Relaxed structures: SiGe7

One point defect at a time was put into strained SiGe7: Ge vacancy (site 1 of 3); Si vacancy; Ge-on-Si antisite. The perfect cell has 32 atoms. Its lattice was held, and the atoms relaxed.

SiGe7 (P-42m), under -1.5% of biaxial strain in the (001) plane, relaxed in PBE (GPAW):
{"group": "P-42m", "cell": {"a": 5.631, "c": 5.791}, "sites": [["Ge", "1b", 0.5, 0.5, 0.5], ["Ge", "2e", 0, 0.5, 0], ["Ge", "4n", 0.2468, 0.2468, 0.7469], ["Si", "1c", 0, 0, 0.5]]}

A neutral Ge vacancy (site 1 of 3) in SiGe7 (P-42m), under -1.5% of biaxial strain in the (001) plane, 32-atom cell, relaxed in PBE (GPAW):
31
Lattice="5.6305 -5.6305 -5.7911 5.6305 -5.6305 5.7911 -5.6305 -5.6305 -5.7911" pbc="T T T"
Ge 1.406 -12.602 -10.072
Ge -1.341 -9.855 -10.072
Ge 1.39 -9.871 -7.254
Ge 2.918 -11.347 -5.856
Ge -0.085 -8.343 -5.856
Ge 1.386 -12.618 -4.38
Ge -1.357 -9.875 -4.38
Ge 4.195 -9.849 -4.354
Ge 1.413 -7.066 -4.354
Ge 7.002 -12.683 -4.276
Ge -1.422 -4.259 -4.276
Ge 2.795 -14.02 -2.904
Si 5.579 -11.227 -2.904
Si 0.279 -10.982 -2.94
Ge 2.447 -8.814 -2.865
Ge -2.759 -8.466 -2.904
Si 0.034 -5.682 -2.904
Si 5.54 -5.721 -2.826
Ge 7.021 -9.871 -1.463
Ge 4.042 -7.219 -1.501
Ge 1.39 -4.24 -1.463
Ge 4.055 -12.454 -1.442
Ge -1.193 -7.206 -1.442
Ge 8.506 -11.237 0.015
Ge 2.497 -10.917 -0.008
Ge 0.344 -8.764 -0.008
Ge 5.572 -8.472 0.008
Ge 2.79 -5.689 0.008
Ge 0.025 -2.755 0.015
Ge 2.908 -8.353 2.961
Ge 4.434 -6.827 4.297

A neutral Si vacancy in SiGe7 (P-42m), under -1.5% of biaxial strain in the (001) plane, 32-atom cell, relaxed in PBE (GPAW):
{"group": "I-42m", "cell": {"a": 11.261, "c": 11.582}, "sites": [["Ge", "8i", 0.0975, 0.0975, 0.3767], ["Ge", "8i", 0.1305, 0.1305, 0.8815], ["Ge", "8i", 0.2346, 0.2346, 0.4974], ["Ge", "16j", 0.0021, 0.247, 0.2464], ["Ge", "16j", 0.1208, 0.3717, 0.624], ["Si", "2a", 0, 0, 0], ["Si", "4c", 0, 0.5, 0]]}

A neutral Ge-on-Si antisite in SiGe7 (P-42m), under -1.5% of biaxial strain in the (001) plane, 32-atom cell, relaxed in PBE (GPAW):
{"group": "I-42m", "cell": {"a": 11.261, "c": 11.582}, "sites": [["Ge", "2b", 0, 0, 0.5], ["Ge", "8i", 0.1231, 0.1231, 0.8766], ["Ge", "8i", 0.1257, 0.1257, 0.3743], ["Ge", "8i", 0.2494, 0.2494, 0], ["Ge", "16j", 0, 0.2507, 0.2493], ["Ge", "16j", 0.123, 0.3766, 0.6231], ["Si", "2a", 0, 0, 0], ["Si", "4c", 0, 0.5, 0]]}
